Relaxed structures: LiC

In LiC, every C atom was replaced by Si or Ge. Each began in the structure of LiC, and the atoms and the lattice relaxed within its symmetry.

LiC (Immm), relaxed in SCAN (VASP):
{"group": "Immm", "cell": {"a": 3.594, "b": 4.811, "c": 5.349}, "sites": [["C", "4g", 0, 0.1298, 0], ["Li", "4j", 0, 0.5, 0.2391]]}

LiC (Immm), relaxed in AM05 (SIESTA):
{"group": "Immm", "cell": {"a": 3.58, "b": 4.854, "c": 5.377}, "sites": [["C", "4g", 0, 0.1327, 0], ["Li", "4j", 0, 0.5, 0.239]]}

LiSi (Immm), unstable to distortion according to a learned potential, relaxed in r2SCAN (our DFT code):
{"group": "Immm", "cell": {"a": 4.249, "b": 5.518, "c": 6.552}, "sites": [["Li", "4h", 0, 0.2525, 0.5], ["Si", "4i", 0, 0, 0.1671]]}

LiSi (Immm), unstable to distortion according to a learned potential, relaxed in PBEsol (our DFT code):
{"group": "Immm", "cell": {"a": 4.136, "b": 5.272, "c": 6.538}, "sites": [["Li", "4h", 0, 0.2528, 0.5], ["Si", "4i", 0, 0, 0.1706]]}

LiSi (Immm), unstable to distortion according to a learned potential, relaxed in SCAN (VASP):
{"group": "Immm", "cell": {"a": 4.24, "b": 5.481, "c": 6.528}, "sites": [["Li", "4h", 0, 0.2528, 0.5], ["Si", "4i", 0, 0, 0.1676]]}

LiSi (Immm), unstable to distortion according to a learned potential, relaxed in AM05 (SIESTA):
{"group": "Immm", "cell": {"a": 4.177, "b": 5.388, "c": 6.605}, "sites": [["Li", "4h", 0, 0.2526, 0.5], ["Si", "4i", 0, 0, 0.1696]]}

LiGe (Immm), unstable to distortion according to a learned potential, relaxed in r2SCAN (our DFT code):
{"group": "Immm", "cell": {"a": 4.29, "b": 5.552, "c": 6.66}, "sites": [["Ge", "4i", 0, 0, 0.1735], ["Li", "4h", 0, 0.253, 0.5]]}

LiGe (Immm), unstable to distortion according to a learned potential, relaxed in PBEsol (our DFT code):
{"group": "Immm", "cell": {"a": 4.199, "b": 5.357, "c": 6.677}, "sites": [["Ge", "4i", 0, 0, 0.1765], ["Li", "4h", 0, 0.2534, 0.5]]}

LiGe (Immm), unstable to distortion according to a learned potential, relaxed in SCAN (VASP):
{"group": "Immm", "cell": {"a": 4.258, "b": 5.442, "c": 6.662}, "sites": [["Ge", "4i", 0, 0, 0.1756], ["Li", "4h", 0, 0.2531, 0.5]]}

LiGe (Immm), unstable to distortion according to a learned potential, relaxed in AM05 (SIESTA):
{"group": "Immm", "cell": {"a": 4.227, "b": 5.477, "c": 6.758}, "sites": [["Ge", "4i", 0, 0, 0.1763], ["Li", "4h", 0, 0.2538, 0.5]]}
